Relaxed structures: CaY2Te3

The outermost plane of Ca on both faces of a (010) film of CaY2Te3 was replaced by Mg, Sr or Pb. The film has 18 atoms in its cell. They relaxed, at the in-plane lattice that an earlier step gave it.

A (010) film of CaY2Te3, about 9 Å thick, relaxed in PBEsol (GPAW):
18
Lattice="13.0569 0 0 0 4.3212 0 0 0 19.1184" pbc="T T F"
Te 0 0 6.268
Te 4.285 0 6.347
Te 8.771 0 6.347
Ca 6.528 2.161 6.571
Y 2.139 2.161 6.703
Y 10.918 2.161 6.703
Ca 0 0 9.559
Y 4.33 0 9.559
Y 8.727 0 9.559
Te 2.175 2.161 9.559
Te 6.528 2.161 9.559
Te 10.882 2.161 9.559
Y 2.139 2.161 12.416
Y 10.918 2.161 12.416
Ca 6.528 2.161 12.547
Te 4.285 0 12.771
Te 8.771 0 12.771
Te 0 0 12.85

A (010) film of CaY2Te3, about 9 Å thick, relaxed in r2SCAN (VASP):
18
Lattice="13.0569 0 0 0 4.3212 0 0 0 19.1184" pbc="T T F"
Te 0 0 6.174
Te 4.295 0 6.272
Te 8.762 0 6.272
Ca 6.528 2.161 6.525
Y 2.143 2.161 6.667
Y 10.914 2.161 6.667
Ca 0 0 9.559
Y 4.316 0 9.559
Y 8.741 0 9.559
Te 2.163 2.161 9.559
Te 6.528 2.161 9.559
Te 10.893 2.161 9.559
Y 2.143 2.161 12.451
Y 10.914 2.161 12.451
Ca 6.528 2.161 12.594
Te 4.295 0 12.847
Te 8.762 0 12.847
Te 0 0 12.944

A (010) film of CaY2Te3, about 9 Å thick, with Mg for the outermost Ca, relaxed in PBEsol (GPAW):
18
Lattice="13.0569 0 0 0 4.3212 0 0 0 19.5909" pbc="T T F"
Te 0 0 6.518
Te 4.421 0 6.664
Te 8.636 0 6.664
Y 2.153 2.161 6.937
Mg 6.528 2.161 6.91
Y 10.904 2.161 6.937
Ca 0 0 9.795
Y 4.265 0 9.795
Y 8.792 0 9.795
Te 2.141 2.161 9.795
Te 6.528 2.161 9.795
Te 10.916 2.161 9.795
Y 2.153 2.161 12.653
Mg 6.528 2.161 12.681
Y 10.904 2.161 12.653
Te 4.421 0 12.927
Te 8.636 0 12.927
Te 0 0 13.073

A (010) film of CaY2Te3, about 9 Å thick, with Mg for the outermost Ca, relaxed in r2SCAN (VASP):
18
Lattice="13.0569 0 0 0 4.3212 0 0 0 19.5909" pbc="T T F"
Te 0 0 6.425
Te 4.464 0 6.603
Te 8.593 0 6.603
Y 2.17 2.161 6.908
Mg 6.528 2.161 6.91
Y 10.886 2.161 6.908
Ca 0 0 9.795
Y 4.253 0 9.795
Y 8.804 0 9.795
Te 2.134 2.161 9.795
Te 6.528 2.161 9.795
Te 10.923 2.161 9.795
Y 2.17 2.161 12.682
Mg 6.528 2.161 12.681
Y 10.886 2.161 12.682
Te 4.464 0 12.988
Te 8.593 0 12.988
Te 0 0 13.166

A (010) film of CaY2Te3, about 9 Å thick, with Sr for the outermost Ca, relaxed in PBEsol (GPAW):
18
Lattice="13.0569 0 0 0 4.3212 0 0 0 19.5909" pbc="T T F"
Te 0 0 6.478
Te 4.175 0 6.559
Te 8.882 0 6.559
Sr 6.528 2.161 6.672
Y 2.085 2.161 6.94
Y 10.972 2.161 6.94
Ca 0 0 9.795
Y 4.329 0 9.795
Y 8.728 0 9.795
Te 2.175 2.161 9.795
Te 6.528 2.161 9.795
Te 10.882 2.161 9.795
Y 2.085 2.161 12.651
Y 10.972 2.161 12.651
Sr 6.528 2.161 12.919
Te 4.175 0 13.031
Te 8.882 0 13.031
Te 0 0 13.113

A (010) film of CaY2Te3, about 9 Å thick, with Sr for the outermost Ca, relaxed in r2SCAN (VASP):
18
Lattice="13.0569 0 0 0 4.3212 0 0 0 19.5909" pbc="T T F"
Te 0 0 6.373
Te 4.18 0 6.477
Te 8.876 0 6.477
Sr 6.528 2.161 6.622
Y 2.088 2.161 6.904
Y 10.969 2.161 6.904
Ca 0 0 9.795
Y 4.315 0 9.795
Y 8.742 0 9.795
Te 2.163 2.161 9.795
Te 6.528 2.161 9.795
Te 10.894 2.161 9.795
Y 2.088 2.161 12.687
Y 10.969 2.161 12.687
Sr 6.528 2.161 12.969
Te 4.18 0 13.114
Te 8.876 0 13.114
Te 0 0 13.218

A (010) film of CaY2Te3, about 9 Å thick, with Pb for the outermost Ca, relaxed in PBEsol (GPAW):
18
Lattice="13.0569 0 0 0 4.3212 0 0 0 19.5909" pbc="T T F"
Te 0 0 6.48
Pb 6.528 2.161 6.451
Te 4.217 0 6.677
Te 8.839 0 6.677
Y 2.066 2.161 6.928
Y 10.991 2.161 6.928
Ca 0 0 9.795
Y 4.327 0 9.795
Y 8.729 0 9.795
Te 2.156 2.161 9.795
Te 6.528 2.161 9.795
Te 10.901 2.161 9.795
Y 2.066 2.161 12.663
Y 10.991 2.161 12.663
Te 4.217 0 12.914
Te 8.839 0 12.914
Te 0 0 13.111
Pb 6.528 2.161 13.14

A (010) film of CaY2Te3, about 9 Å thick, with Pb for the outermost Ca, relaxed in r2SCAN (VASP):
18
Lattice="13.0569 0 0 0 4.3212 0 0 0 19.5909" pbc="T T F"
Pb 6.528 2.161 6.256
Te 0 0 6.38
Te 4.214 0 6.645
Te 8.842 0 6.645
Y 2.07 2.161 6.88
Y 10.987 2.161 6.88
Ca 0 0 9.795
Y 4.347 0 9.795
Y 8.71 0 9.795
Te 2.156 2.161 9.795
Te 6.528 2.161 9.795
Te 10.901 2.161 9.795
Y 2.07 2.161 12.711
Y 10.987 2.161 12.711
Te 4.214 0 12.946
Te 8.842 0 12.946
Te 0 0 13.211
Pb 6.528 2.161 13.335
